Relaxed structures: GeBiSbTe4

In GeBiSbTe4, every Bi atom was replaced by Sc or In. Each began in the structure of GeBiSbTe4, and the atoms and the lattice relaxed within its symmetry.

GeScSbTe4 (Cm), relaxed in rev-vdW-DF2 (VASP):
{"group": "Cm", "cell": {"a": 28.663, "b": 4.145, "c": 7.249, "beta": 94.97}, "sites": [["Ge", "2a", 0.4915, 0.5, 0.9919], ["Ge", "2a", 0.4944, 0, 0.4949], ["Sb", "2a", 0.1275, 0, 0.378], ["Sb", "2a", 0.2765, 0, 0.7608], ["Sc", "2a", 0.1393, 0.5, 0.8762], ["Sc", "2a", 0.2647, 0.5, 0.2635], ["Te", "2a", 0.0723, 0.5, 0.1632], ["Te", "2a", 0.0772, 0, 0.7121], ["Te", "2a", 0.201, 0.5, 0.5694], ["Te", "2a", 0.201, 0, 0.0684], ["Te", "2a", 0.3253, 0, 0.4265], ["Te", "2a", 0.3303, 0.5, 0.9739], ["Te", "2a", 0.4411, 0, 0.8053], ["Te", "2a", 0.4426, 0.5, 0.3108]]}

GeInSbTe4 (Cm), relaxed in rev-vdW-DF2 (VASP):
{"group": "Cm", "cell": {"a": 28.082, "b": 4.229, "c": 7.322, "beta": 95.22}, "sites": [["Ge", "2a", 0.4926, 0.5, 0.0006], ["Ge", "2a", 0.4939, 0, 0.4993], ["In", "2a", 0.1338, 0.5, 0.876], ["In", "2a", 0.2736, 0.5, 0.2557], ["Sb", "2a", 0.1295, 0, 0.3784], ["Sb", "2a", 0.2732, 0, 0.7544], ["Te", "2a", 0.0683, 0.5, 0.1847], ["Te", "2a", 0.0703, 0, 0.6954], ["Te", "2a", 0.2004, 0, 0.0703], ["Te", "2a", 0.2005, 0.5, 0.564], ["Te", "2a", 0.3317, 0, 0.4439], ["Te", "2a", 0.3341, 0.5, 0.9423], ["Te", "2a", 0.4413, 0.5, 0.3157], ["Te", "2a", 0.4416, 0, 0.8142]]}

GeInSbTe4 (Cm), held on the lattice of GeBiSbTe4, relaxed in r2SCAN+rVV10 (VASP):
{"group": "Cm", "cell": {"a": 28.901, "b": 4.264, "c": 7.397, "beta": 94.83}, "sites": [["Ge", "2a", 0.4955, 0.5, 0.004], ["Ge", "2a", 0.4959, 0, 0.5028], ["In", "2a", 0.1338, 0.5, 0.8753], ["In", "2a", 0.2692, 0.5, 0.2536], ["Sb", "2a", 0.1305, 0, 0.3783], ["Sb", "2a", 0.2697, 0, 0.751], ["Te", "2a", 0.0725, 0.5, 0.1864], ["Te", "2a", 0.0747, 0, 0.6967], ["Te", "2a", 0.1987, 0, 0.0665], ["Te", "2a", 0.1991, 0.5, 0.5635], ["Te", "2a", 0.3243, 0, 0.4369], ["Te", "2a", 0.3268, 0.5, 0.9399], ["Te", "2a", 0.4469, 0.5, 0.3203], ["Te", "2a", 0.4472, 0, 0.8198]]}

GeInSbTe4 (Cm), held on the lattice of GeBiSbTe4, relaxed in rev-vdW-DF2 (VASP):
{"group": "Cm", "cell": {"a": 28.674, "b": 4.283, "c": 7.432, "beta": 94.84}, "sites": [["Ge", "2a", 0.4939, 0.5, 0.0028], ["Ge", "2a", 0.4947, 0, 0.5017], ["In", "2a", 0.1339, 0.5, 0.8761], ["In", "2a", 0.2716, 0.5, 0.2532], ["Sb", "2a", 0.1302, 0, 0.379], ["Sb", "2a", 0.2712, 0, 0.7514], ["Te", "2a", 0.0708, 0.5, 0.1875], ["Te", "2a", 0.0728, 0, 0.6967], ["Te", "2a", 0.1995, 0, 0.0682], ["Te", "2a", 0.1997, 0.5, 0.5635], ["Te", "2a", 0.3278, 0, 0.439], ["Te", "2a", 0.3301, 0.5, 0.938], ["Te", "2a", 0.4442, 0.5, 0.3193], ["Te", "2a", 0.4443, 0, 0.8185]]}
